Mg4Cd4Te3SSe4 (P1)

Mg4Cd4Te3SSe4 was derived from MgPbSSe (C2/m; itself made from PbSe by substitution) by replacing 75% of the S by Te in an ordered pattern, then replacing Pb by Cd.

Method
r2SCAN: meta-GGA DFT (VASP), gave the structure
HSE06: hybrid DFT (VASP), at the r2SCAN geometry

Computing times, on virtual CPUs of a shared Intel Xeon server
Method | k-points | One run
r2SCAN (VASP) | 4×4×4 | not given
r2SCAN (GPAW) | 4×4×4 | 27 min on 8 CPUs
TASK (GPAW) | 4×4×4 | 7.5 min on 6 CPUs
MN12-SX (VASP) | 2×2×2 | not given
HSE06 (VASP) | 2×2×2 | not given
One run is the wall time to compute the 16-atom cell from scratch, at fixed geometry with those k-points, plus any analysis of its bands, orbitals and charges, which differs between methods.

Spin-orbit coupling is left out of the properties listed below, though the crystal holds Te. The formation energy's elemental references include the S8 molecule.

Structure
The crystal is triclinic, P1 (No. 1), with a = 7.055 Å, b = 8.107 Å, c = 8.144 Å, α = 60.2°, β = 72.8°, γ = 73.2°. Its sites are Mg (0.979, 0.992, 0.032), (0.001, 0.496, 0.003), (0.988, 0.989, 0.490), (0.003, 0.536, 0.467); Te (0.239, 0.129, 0.618), (0.259, 0.622, 0.629), (0.754, 0.376, 0.381); S (0.782, 0.864, 0.384); Se (0.241, 0.120, 0.127), (0.229, 0.642, 0.110), (0.761, 0.866, 0.884), (0.757, 0.361, 0.899); Cd (0.481, 0.267, 0.235), (0.487, 0.756, 0.228), (0.528, 0.756, 0.738), (0.509, 0.229, 0.773).

Stability
At 0 K, the machine-learned potential PET-OMat-S finds no imaginary vibration at the zone centre.

Properties
Band gap (eV): r2SCAN gives 0.35, HSE06 gives 0.59
Formation energy (eV/atom): r2SCAN gives −0.884
Volume per atom (Å³): r2SCAN gives 23.77
Harmonic-mean electron mass (m_e): r2SCAN gives 0.258

In r2SCAN the gap is nearly direct; the valence edge is mainly Te p; the conduction edge is mainly Cd s and Mg s. TASK in the program GPAW disagrees on the band gap, giving 1.11 eV. The hybrid MN12-SX in the program VASP disagrees on the band gap, giving 0.96 eV.